Relaxed structures: GeSi7

One point defect at a time was put into strained GeSi7: Li interstitial; H interstitial. The perfect cell has 32 atoms. Its lattice was held, and the atoms relaxed.

GeSi7 (R3m), under +1% of biaxial strain in the (0001) plane ({111} on the underlying cubic axes), relaxed in LDA (GPAW):
{"group": "R3m", "cell": {"a": 3.884, "c": 37.438}, "sites": [["Ge", "3a", 0, 0, 0.8748], ["Si", "3a", 0, 0, 0.1242], ["Si", "3a", 0, 0, 0.1866], ["Si", "3a", 0, 0, 0.3748], ["Si", "3a", 0, 0, 0.4374], ["Si", "3a", 0, 0, 0.6254], ["Si", "3a", 0, 0, 0.688], ["Si", "3a", 0, 0, 0.9387]]}

A neutral Li interstitial in GeSi7 (R3m), under +1% of biaxial strain in the (0001) plane ({111} on the underlying cubic axes), 32-atom cell, relaxed in LDA (GPAW):
{"group": "R3m", "cell": {"a": 7.768, "c": 37.438}, "sites": [["Ge", "3a", 0, 0, 0.625], ["Ge", "9b", 0.0022, 0.5011, 0.6254], ["Li", "3a", 0, 0, 0.2504], ["Si", "3a", 0, 0, 0.0627], ["Si", "3a", 0, 0, 0.1252], ["Si", "3a", 0, 0, 0.3158], ["Si", "3a", 0, 0, 0.3778], ["Si", "3a", 0, 0, 0.5613], ["Si", "3a", 0, 0, 0.8106], ["Si", "3a", 0, 0, 0.8727], ["Si", "9b", 0.0008, 0.5004, 0.8116], ["Si", "9b", 0.001, 0.5005, 0.1254], ["Si", "9b", 0.0021, 0.5011, 0.3136], ["Si", "9b", 0.0077, 0.5039, 0.5603], ["Si", "9b", 0.1669, 0.3338, 0.7094], ["Si", "9b", 0.1676, 0.3351, 0.3962], ["Si", "9b", 0.1676, 0.3352, 0.2075]]}

A neutral H interstitial in GeSi7 (R3m), under +1% of biaxial strain in the (0001) plane ({111} on the underlying cubic axes), 32-atom cell, relaxed in LDA (GPAW):
{"group": "R3m", "cell": {"a": 7.768, "c": 37.438}, "sites": [["Ge", "3a", 0, 0, 0.6378], ["Ge", "9b", 0.1681, 0.3363, 0.957], ["H", "3a", 0, 0, 0.5923], ["Si", "3a", 0, 0, 0.0626], ["Si", "3a", 0, 0, 0.1242], ["Si", "3a", 0, 0, 0.3129], ["Si", "3a", 0, 0, 0.3752], ["Si", "3a", 0, 0, 0.5499], ["Si", "3a", 0, 0, 0.8104], ["Si", "3a", 0, 0, 0.873], ["Si", "9b", 0.0012, 0.5006, 0.81], ["Si", "9b", 0.0014, 0.5007, 0.5599], ["Si", "9b", 0.008, 0.504, 0.8721], ["Si", "9b", 0.1667, 0.3334, 0.4574], ["Si", "9b", 0.1667, 0.3334, 0.3949], ["Si", "9b", 0.168, 0.3359, 0.7092], ["Si", "9b", 0.1729, 0.3458, 0.6472]]}
